Relaxed structures: Sn3Sb6Te11Se

In Sn3Sb6Te11Se, every Sb atom was replaced by Sc, In or Bi. Each began in the structure of Sn3Sb6Te11Se, and the atoms and the lattice relaxed within its symmetry.

Sn3Sb6Te11Se (Cm), relaxed in r2SCAN+rVV10 (VASP):
{"group": "Cm", "cell": {"a": 7.484, "b": 12.963, "c": 14.147, "beta": 100.15}, "sites": [["Sb", "2a", 0.0743, 0.5, 0.7219], ["Sb", "2a", 0.4191, 0, 0.2799], ["Sb", "4b", 0.0739, 0.1667, 0.7217], ["Sb", "4b", 0.43, 0.3369, 0.2797], ["Se", "2a", 0.1272, 0, 0.3817], ["Sn", "2a", 0.4999, 0.5, 0.0015], ["Sn", "4b", 0.0003, 0.3331, 0.0004], ["Te", "2a", 0.2089, 0.5, 0.1377], ["Te", "2a", 0.2875, 0, 0.8643], ["Te", "2a", 0.3703, 0.5, 0.6016], ["Te", "4b", 0.1329, 0.3333, 0.3989], ["Te", "4b", 0.2145, 0.1686, 0.1379], ["Te", "4b", 0.2889, 0.3337, 0.8655], ["Te", "4b", 0.3659, 0.1652, 0.6018]]}

Sn3Sb6Te11Se (Cm), relaxed in rev-vdW-DF2 (Quantum ESPRESSO):
{"group": "Cm", "cell": {"a": 7.539, "b": 13.061, "c": 13.944, "beta": 100.42}, "sites": [["Sb", "2a", 0.0795, 0.5, 0.7154], ["Sb", "2a", 0.4268, 0, 0.2833], ["Sb", "4b", 0.068, 0.1629, 0.7154], ["Sb", "4b", 0.4282, 0.3329, 0.2836], ["Se", "2a", 0.3698, 0.5, 0.6094], ["Sn", "2a", 0.4996, 0.5, 0.9985], ["Sn", "4b", 0.4999, 0.1667, 0.9999], ["Te", "2a", 0.1322, 0, 0.4064], ["Te", "2a", 0.2137, 0.5, 0.1383], ["Te", "2a", 0.2907, 0, 0.8593], ["Te", "4b", 0.1371, 0.335, 0.4063], ["Te", "4b", 0.2119, 0.1662, 0.137], ["Te", "4b", 0.2842, 0.3312, 0.8592], ["Te", "4b", 0.3644, 0.1667, 0.5934]]}

Sn3Sc6Te11Se (Cm), relaxed in rev-vdW-DF2 (Quantum ESPRESSO):
{"group": "Cm", "cell": {"a": 7.272, "b": 12.595, "c": 14.089, "beta": 99.91}, "sites": [["Sc", "2a", 0.0743, 0.5, 0.7224], ["Sc", "2a", 0.416, 0, 0.2806], ["Sc", "4b", 0.074, 0.1672, 0.7224], ["Sc", "4b", 0.4323, 0.3387, 0.2806], ["Se", "2a", 0.1227, 0, 0.3681], ["Sn", "2a", 0.0014, 0, 0.0034], ["Sn", "4b", 0.4998, 0.1665, 0.9998], ["Te", "2a", 0.2106, 0.5, 0.1452], ["Te", "2a", 0.2844, 0, 0.8567], ["Te", "2a", 0.3724, 0.5, 0.6148], ["Te", "4b", 0.1284, 0.3333, 0.385], ["Te", "4b", 0.2173, 0.1689, 0.1452], ["Te", "4b", 0.2862, 0.3339, 0.8567], ["Te", "4b", 0.3711, 0.1662, 0.6145]]}

Sn3In6Te11Se (Cm), relaxed in rev-vdW-DF2 (Quantum ESPRESSO):
{"group": "Cm", "cell": {"a": 7.448, "b": 12.938, "c": 13.704, "beta": 100.56}, "sites": [["In", "2a", 0.0719, 0.5, 0.7134], ["In", "2a", 0.4159, 0, 0.289], ["In", "4b", 0.0684, 0.1675, 0.7136], ["In", "4b", 0.4366, 0.3402, 0.2886], ["Se", "2a", 0.1288, 0, 0.3867], ["Sn", "2a", 0.0023, 0, 0.0021], ["Sn", "4b", 0.0001, 0.3337, 0.0002], ["Te", "2a", 0.2151, 0.5, 0.1393], ["Te", "2a", 0.288, 0, 0.8624], ["Te", "2a", 0.368, 0.5, 0.602], ["Te", "4b", 0.1325, 0.3331, 0.3964], ["Te", "4b", 0.2145, 0.1665, 0.1393], ["Te", "4b", 0.2883, 0.3335, 0.862], ["Te", "4b", 0.3646, 0.1656, 0.6025]]}

Sn3Bi6Te11Se (Cm), relaxed in rev-vdW-DF2 (Quantum ESPRESSO):
{"group": "Cm", "cell": {"a": 7.663, "b": 13.27, "c": 14.108, "beta": 100.44}, "sites": [["Bi", "2a", 0.0794, 0.5, 0.7161], ["Bi", "2a", 0.4264, 0, 0.2825], ["Bi", "4b", 0.0684, 0.163, 0.7161], ["Bi", "4b", 0.4281, 0.3327, 0.2827], ["Se", "2a", 0.3695, 0.5, 0.6085], ["Sn", "2a", 0.4995, 0.5, 0.9985], ["Sn", "4b", 0.4999, 0.1667, 0.9998], ["Te", "2a", 0.1326, 0, 0.4067], ["Te", "2a", 0.2124, 0.5, 0.1342], ["Te", "2a", 0.2921, 0, 0.8634], ["Te", "4b", 0.1371, 0.3348, 0.4066], ["Te", "4b", 0.2106, 0.1662, 0.1331], ["Te", "4b", 0.2856, 0.3312, 0.8634], ["Te", "4b", 0.3643, 0.1667, 0.5933]]}
